Relaxed structures: In3Ga3PAs5

The amount of S in In3Ga3PAs5 was varied, by putting it in place of one As atom (site 2 of 3) in cells of 24 and 12 atoms. In each cell the atoms and the lattice relaxed.

In3Ga3PAs5 (Pmm2), relaxed in LDA (GPAW):
{"group": "Pmm2", "cell": {"a": 4.093, "b": 12.264, "c": 5.8}, "sites": [["As", "1b", 0, 0.5, 0.2304], ["As", "2g", 0, 0.1634, 0.2321], ["As", "2h", 0.5, 0.3308, 0.7683], ["Ga", "1d", 0.5, 0.5, 0.9972], ["Ga", "2h", 0.5, 0.1612, 0.9977], ["In", "1a", 0, 0, 0.5135], ["In", "2g", 0, 0.3321, 0.4975], ["P", "1c", 0.5, 0, 0.7678]]}

In3Ga3PAs5 (Pmm2), relaxed in PBEsol+D3 (SIESTA):
{"group": "Pmm2", "cell": {"a": 4.122, "b": 12.343, "c": 5.846}, "sites": [["As", "1b", 0, 0.5, 0.229], ["As", "2g", 0, 0.1632, 0.2311], ["As", "2h", 0.5, 0.3304, 0.7692], ["Ga", "1d", 0.5, 0.5, 0.9968], ["Ga", "2h", 0.5, 0.1607, 0.9976], ["In", "1a", 0, 0, 0.5145], ["In", "2g", 0, 0.3321, 0.4972], ["P", "1c", 0.5, 0, 0.7695]]}

S substituting for As (site 2 of 3) in In3Ga3PAs5 (Pmm2), 10% S, relaxed in r2SCAN (VASP):
24
Lattice="-5.8664 0.0019 4.1312 -5.8664 0.0019 -4.1312 0.0041 -12.4805 0" pbc="T T T"
P -7.221 -12.471 -2.066
Ga -5.872 -10.494 -2.066
S -7.195 -8.361 -2.066
Ga -5.892 -6.212 -2.066
As -7.236 -4.12 -2.066
Ga -5.909 -1.998 -2.066
As -10.367 -10.431 -0.007
As -4.501 -10.432 0.007
In -8.81 -8.332 0.018
In -2.944 -8.334 -0.018
As -4.518 -6.252 0.004
As -10.384 -6.25 -0.004
In -8.826 -4.133 0.01
In -2.959 -4.134 -0.01
As -10.389 -2.035 0.012
As -4.523 -2.037 -0.012
In -8.725 -0.011 0.008
In -2.858 -0.013 -0.008
Ga -5.876 -10.492 2.066
As -7.175 -8.352 2.066
Ga -5.878 -6.215 2.066
As -7.212 -4.118 2.066
Ga -5.869 -2.003 2.066
P -7.209 -0.003 2.066

S substituting for As (site 2 of 3) in In3Ga3PAs5 (Pmm2), 10% S, relaxed in PBEsol (VASP):
24
Lattice="-5.8456 0.0018 4.1227 -5.8456 0.0018 -4.1227 0.0037 -12.447 0" pbc="T T T"
P -7.199 -12.433 -2.061
Ga -5.853 -10.46 -2.061
S -7.171 -8.341 -2.061
Ga -5.868 -6.208 -2.061
As -7.207 -4.113 -2.061
Ga -5.885 -1.988 -2.061
As -10.332 -10.403 -0.008
As -4.486 -10.405 0.008
In -8.775 -8.311 0.015
In -2.929 -8.313 -0.015
As -10.347 -6.234 -0.005
As -4.501 -6.236 0.005
In -8.796 -4.121 0.01
In -2.95 -4.123 -0.01
As -10.353 -2.027 0.01
As -4.508 -2.029 -0.01
In -8.693 -0.009 0.008
In -2.847 -0.011 -0.008
Ga -5.857 -10.47 2.061
As -7.146 -8.333 2.061
Ga -5.86 -6.198 2.061
As -7.189 -4.105 2.061
Ga -5.853 -1.995 2.061
P -7.188 -0.004 2.061

S substituting for As (site 2 of 3) in In3Ga3PAs5 (Pmm2), 10% S, relaxed in LDA (GPAW):
24
Lattice="-5.7871 0.0017 4.0882 -5.7871 0.0017 -4.0882 0.0035 -12.3493 0" pbc="T T T"
P -7.14 -12.335 -2.044
Ga -5.794 -10.368 -2.044
S -7.106 -8.27 -2.044
Ga -5.81 -6.163 -2.044
As -7.144 -4.086 -2.044
Ga -5.825 -1.982 -2.044
As -10.218 -10.318 -0.007
As -4.431 -10.319 0.007
In -8.686 -8.244 0.013
In -2.899 -8.245 -0.013
As -10.233 -6.185 -0.005
As -4.446 -6.187 0.005
In -8.707 -4.09 0.01
In -2.92 -4.092 -0.01
As -10.239 -2.014 0.01
As -4.452 -2.016 -0.01
In -8.61 -0.008 0.008
In -2.823 -0.01 -0.008
Ga -5.797 -10.379 2.044
As -7.085 -8.264 2.044
Ga -5.802 -6.152 2.044
As -7.126 -4.077 2.044
Ga -5.793 -1.989 2.044
P -7.128 -0.005 2.044

S substituting for As (site 2 of 3) in In3Ga3PAs5 (Pmm2), 10% S, relaxed in PBEsol+D3 (SIESTA):
24
Lattice="-5.836 0.0025 4.1208 -5.836 0.0025 -4.1208 0.0053 -12.4434 0" pbc="T T T"
P -7.189 -12.432 -2.06
Ga -5.839 -10.462 -2.06
S -7.147 -8.338 -2.06
Ga -5.866 -6.203 -2.06
As -7.202 -4.107 -2.06
Ga -5.878 -1.989 -2.06
As -10.308 -10.398 -0.008
As -4.472 -10.401 0.008
In -8.758 -8.305 0.012
In -2.922 -8.308 -0.012
As -10.327 -6.231 -0.004
As -4.491 -6.234 0.004
In -8.784 -4.119 0.01
In -2.948 -4.121 -0.01
As -10.333 -2.025 0.011
As -4.497 -2.027 -0.011
In -8.677 -0.009 0.008
In -2.841 -0.011 -0.008
Ga -5.845 -10.464 2.06
As -7.137 -8.329 2.06
Ga -5.852 -6.195 2.06
As -7.18 -4.101 2.06
Ga -5.841 -1.996 2.06
P -7.178 -0.004 2.06

S substituting for As (site 2 of 3) in In3Ga3PAs5 (Pmm2), 20% S, relaxed in r2SCAN (VASP):
12
Lattice="0 0 4.1368 -5.7975 0.0084 0 0.0175 -12.6462 0" pbc="T T T"
As -4.417 -10.54 0
In -2.85 -8.436 0
As -4.441 -6.356 0
In -2.942 -4.176 0
As -4.489 -2.058 0
In -2.847 -0.016 0
Ga -0.004 -10.661 2.068
S -1.245 -8.486 2.068
Ga -0.026 -6.279 2.068
As -1.343 -4.157 2.068
Ga -0.054 -2.022 2.068
P -1.345 -0.007 2.068

S substituting for As (site 2 of 3) in In3Ga3PAs5 (Pmm2), 20% S, relaxed in PBEsol (VASP):
12
Lattice="0 0 4.1214 -5.7789 0.0083 0 0.0173 -12.6143 0" pbc="T T T"
As -4.401 -10.518 0
In -2.842 -8.415 0
As -4.429 -6.337 0
In -2.935 -4.165 0
As -4.473 -2.051 0
In -2.834 -0.017 0
Ga -0.006 -10.626 2.061
S -1.238 -8.463 2.061
Ga -0.033 -6.274 2.061
As -1.336 -4.15 2.061
Ga -0.052 -2.014 2.061
P -1.339 -0.004 2.061

S substituting for As (site 2 of 3) in In3Ga3PAs5 (Pmm2), 20% S, relaxed in LDA (GPAW):
12
Lattice="0 0 4.09 -5.7164 0.0079 0 0.0164 -12.5109 0" pbc="T T T"
As -4.344 -10.425 0
In -2.805 -8.344 0
As -4.372 -6.289 0
In -2.905 -4.136 0
As -4.414 -2.038 0
In -2.808 -0.013 0
Ga -0.005 -10.53 2.045
S -1.234 -8.387 2.045
Ga -0.033 -6.224 2.045
As -1.333 -4.122 2.045
Ga -0.051 -2.008 2.045
P -1.338 -0.003 2.045

S substituting for As (site 2 of 3) in In3Ga3PAs5 (Pmm2), 20% S, relaxed in PBEsol+D3 (SIESTA):
12
Lattice="0 0 4.1273 -5.7504 0.0121 0 0.0254 -12.6314 0" pbc="T T T"
As -4.363 -10.522 0
In -2.807 -8.418 0
As -4.405 -6.35 0
In -2.931 -4.171 0
As -4.45 -2.049 0
In -2.821 -0.01 0
Ga 0.007 -10.648 2.064
S -1.21 -8.478 2.064
Ga -0.037 -6.277 2.064
As -1.34 -4.152 2.064
Ga -0.056 -2.021 2.064
P -1.337 -0.007 2.064
